Relaxed structures: Kr

The crystal structure of Kr was changed from fcc to hcp or bcc. The composition was held, and the atoms and the lattice relaxed within each structure's symmetry.

Kr (Fm-3m), relaxed in PBEsol+D3(BJ) (GPAW):
{"group": "Fm-3m", "cell": {"a": 5.673}, "sites": [["Kr", "4a", 0, 0, 0]]}

Kr (P63/mmc), relaxed in PBEsol+D3(BJ) (GPAW):
{"group": "P6_3/mmc", "cell": {"a": 4.01, "c": 6.547}, "sites": [["Kr", "2c", "1/3", "2/3", 0.25]]}

Kr (P63/mmc), relaxed in r2SCAN+D4 (our DFT code):
{"group": "P6_3/mmc", "cell": {"a": 4.051, "c": 6.614}, "sites": [["Kr", "2c", "1/3", "2/3", 0.25]]}

Kr (Im-3m), relaxed in r2SCAN+D4 (our DFT code):
{"group": "Im-3m", "cell": {"a": 4.579}, "sites": [["Kr", "2a", 0, 0, 0]]}
